Relaxed structures: Mn2IrRhCo2Al2

One point defect at a time was put into Mn2IrRhCo2Al2: Co-on-Al antisite; Mn-on-Rh antisite. The perfect cell has 32 atoms. Its lattice was held, and the atoms relaxed.

Mn2IrRhCo2Al2 (P-4m2), spin-polarized, relaxed in PBEsol:
{"group": "P-4m2", "cell": {"a": 4.118, "c": 5.817}, "sites": [["Al", "2g", 0, 0.5, 0.7532], ["Co", "1a", 0, 0, 0], ["Co", "1c", 0.5, 0.5, 0.5], ["Ir", "1d", 0, 0, 0.5], ["Mn", "2g", 0, 0.5, 0.2505], ["Rh", "1b", 0.5, 0.5, 0]]}

A neutral Co-on-Al antisite in Mn2IrRhCo2Al2 (P-4m2), 32-atom cell, spin-polarized, relaxed in PBEsol:
32
Lattice="-4.1183 -4.1183 -5.8172 4.1183 -4.1183 -5.8172 4.1183 -4.1183 5.8172" pbc="T T T"
Co -2.007 -6.177 -8.689
Co 2.007 -6.177 -8.689
Mn 2.059 -8.235 -7.273
Co 0 -6.177 -7.264
Co 0 -8.178 -5.859
Co 0 -4.177 -5.859
Co 4.118 -8.225 -5.809
Rh 2.069 -6.178 -5.811
Co 4.118 -4.13 -5.809
Mn 4.118 -10.296 -4.36
Al 2.059 -8.237 -4.381
Mn 0 -6.177 -4.364
Mn 4.118 -6.177 -4.352
Al -2.059 -4.118 -4.381
Al 2.059 -4.118 -4.381
Ir 4.118 -8.233 -2.911
Co 2.068 -6.178 -2.915
Co 6.169 -6.177 -2.915
Ir 0 -4.114 -2.913
Ir 4.118 -4.122 -2.911
Mn 2.06 -8.238 -1.456
Mn 6.177 -8.238 -1.456
Mn 2.06 -4.117 -1.456
Al 0 -6.177 -1.434
Al 4.118 -6.177 -1.437
Al 0 -2.059 -1.437
Rh 2.067 -6.178 0.004
Rh 6.17 -6.177 0.004
Rh 2.049 -2.059 0.006
Al 2.059 -4.118 1.437
Mn 4.118 -6.177 1.456
Ir 4.118 -4.122 2.904

A neutral Co-on-Al antisite in Mn2IrRhCo2Al2 (P-4m2), 32-atom cell, spin-polarized, relaxed in r2SCAN:
32
Lattice="-4.1524 -4.1524 -5.867 4.1524 -4.1524 -5.867 4.1524 -4.1524 5.867" pbc="T T T"
Co -2.014 -6.229 -8.756
Co 2.014 -6.229 -8.756
Mn 2.088 -8.318 -7.333
Co 0 -6.229 -7.328
Co 4.152 -8.285 -5.854
Co 0 -8.238 -5.913
Rh 2.078 -6.229 -5.866
Co 0 -4.219 -5.913
Co 4.152 -4.172 -5.854
Mn 4.152 -10.381 -4.418
Al 2.077 -8.304 -4.413
Mn 0 -6.229 -4.382
Mn 4.152 -6.229 -4.393
Al -2.077 -4.153 -4.413
Al 2.077 -4.153 -4.413
Ir 4.152 -8.304 -2.935
Co 2.091 -6.229 -2.945
Co 6.214 -6.229 -2.945
Ir 4.152 -4.153 -2.935
Ir 0 -4.142 -2.943
Mn 2.064 -8.292 -1.466
Mn 6.241 -8.292 -1.466
Al 0 -6.229 -1.453
Al 4.152 -6.229 -1.455
Mn 2.064 -4.165 -1.466
Al 0 -2.076 -1.453
Rh 2.089 -6.229 0.007
Rh 6.216 -6.229 0.007
Rh 2.074 -2.076 0.001
Mn 4.152 -6.229 1.467
Al 2.076 -4.151 1.454
Ir 4.152 -4.163 2.924

A neutral Mn-on-Rh antisite in Mn2IrRhCo2Al2 (P-4m2), 32-atom cell, spin-polarized, relaxed in PBEsol (doubtful):
{"group": "I-4m2", "cell": {"a": 8.237, "c": 11.634}, "sites": [["Al", "8i", 0, 0.2511, 0.8762], ["Al", "8i", 0, 0.2533, 0.375], ["Co", "2c", 0, 0.5, 0.25], ["Co", "2d", 0, 0.5, 0.75], ["Co", "4e", 0, 0, 0.2516], ["Co", "8g", 0.2484, 0.2484, 0.5], ["Ir", "8h", 0.2487, 0.2513, 0.75], ["Mn", "2b", 0, 0, 0.5], ["Mn", "8i", 0, 0.2402, 0.6205], ["Mn", "8i", 0, 0.2493, 0.1249], ["Rh", "2a", 0, 0, 0], ["Rh", "4f", 0, 0.5, 0.501]]}

A neutral Mn-on-Rh antisite in Mn2IrRhCo2Al2 (P-4m2), 32-atom cell, spin-polarized, relaxed in r2SCAN (doubtful):
{"group": "I-4m2", "cell": {"a": 8.305, "c": 11.734}, "sites": [["Al", "8i", 0, 0.2494, 0.8763], ["Al", "8i", 0, 0.2536, 0.3745], ["Co", "2c", 0, 0.5, 0.25], ["Co", "2d", 0, 0.5, 0.75], ["Co", "4e", 0, 0, 0.2542], ["Co", "8g", 0.2462, 0.2462, 0.5], ["Ir", "8h", 0.2498, 0.2502, 0.75], ["Mn", "2b", 0, 0, 0.5], ["Mn", "8i", 0, 0.2498, 0.125], ["Mn", "8i", 0, 0.2517, 0.6257], ["Rh", "2a", 0, 0, 0], ["Rh", "4f", 0, 0.5, 0.5001]]}
